Relaxed structures: NbIrPb

In NbIrPb, every Ir atom was replaced by Co or Rh. Each began in the structure of NbIrPb, and the atoms and the lattice relaxed within its symmetry.

NbCoPb (F-43m), relaxed in r2SCAN (our DFT code):
{"group": "F-43m", "cell": {"a": 6.017}, "sites": [["Co", "4c", 0.25, 0.25, 0.25], ["Nb", "4a", 0, 0, 0], ["Pb", "4b", 0, 0, 0.5]]}

NbCoPb (F-43m), relaxed in rSCAN (GPAW):
{"group": "F-43m", "cell": {"a": 6.01}, "sites": [["Co", "4c", 0.25, 0.25, 0.25], ["Nb", "4a", 0, 0, 0], ["Pb", "4b", 0, 0, 0.5]]}

NbRhPb (F-43m), relaxed in LDA (VASP):
{"group": "F-43m", "cell": {"a": 6.182}, "sites": [["Nb", "4a", 0, 0, 0], ["Pb", "4b", 0, 0, 0.5], ["Rh", "4c", 0.25, 0.25, 0.25]]}

NbRhPb (F-43m), relaxed in rSCAN (GPAW):
{"group": "F-43m", "cell": {"a": 6.252}, "sites": [["Nb", "4a", 0, 0, 0], ["Pb", "4b", 0, 0, 0.5], ["Rh", "4c", 0.25, 0.25, 0.25]]}

NbRhPb (F-43m), relaxed in HSE06 (our DFT code):
{"group": "F-43m", "cell": {"a": 6.214}, "sites": [["Nb", "4a", 0, 0, 0], ["Pb", "4b", 0, 0, 0.5], ["Rh", "4c", 0.25, 0.25, 0.25]]}

NbCoPb (F-43m), held on the lattice of NbIrPb, spin-polarized, relaxed in r2SCAN (our DFT code):
{"group": "F-43m", "cell": {"a": 6.289}, "sites": [["Co", "4c", 0.25, 0.25, 0.25], ["Nb", "4a", 0, 0, 0], ["Pb", "4b", 0, 0, 0.5]]}

NbCoPb (F-43m), held on the lattice of NbIrPb, spin-polarized, relaxed in PBEsol (Quantum ESPRESSO):
{"group": "F-43m", "cell": {"a": 6.248}, "sites": [["Co", "4c", 0.25, 0.25, 0.25], ["Nb", "4a", 0, 0, 0], ["Pb", "4b", 0, 0, 0.5]]}

NbCoPb (F-43m), held on the lattice of NbIrPb, spin-polarized, relaxed in LDA (VASP):
{"group": "F-43m", "cell": {"a": 6.236}, "sites": [["Co", "4c", 0.25, 0.25, 0.25], ["Nb", "4a", 0, 0, 0], ["Pb", "4b", 0, 0, 0.5]]}

NbCoPb (F-43m), held on the lattice of NbIrPb, spin-polarized, relaxed in rSCAN (GPAW):
{"group": "F-43m", "cell": {"a": 6.282}, "sites": [["Co", "4c", 0.25, 0.25, 0.25], ["Nb", "4a", 0, 0, 0], ["Pb", "4b", 0, 0, 0.5]]}

NbCoPb (F-43m), held on the lattice of NbIrPb, spin-polarized, relaxed in HSE06 (our DFT code):
{"group": "F-43m", "cell": {"a": 6.257}, "sites": [["Co", "4c", 0.25, 0.25, 0.25], ["Nb", "4a", 0, 0, 0], ["Pb", "4b", 0, 0, 0.5]]}
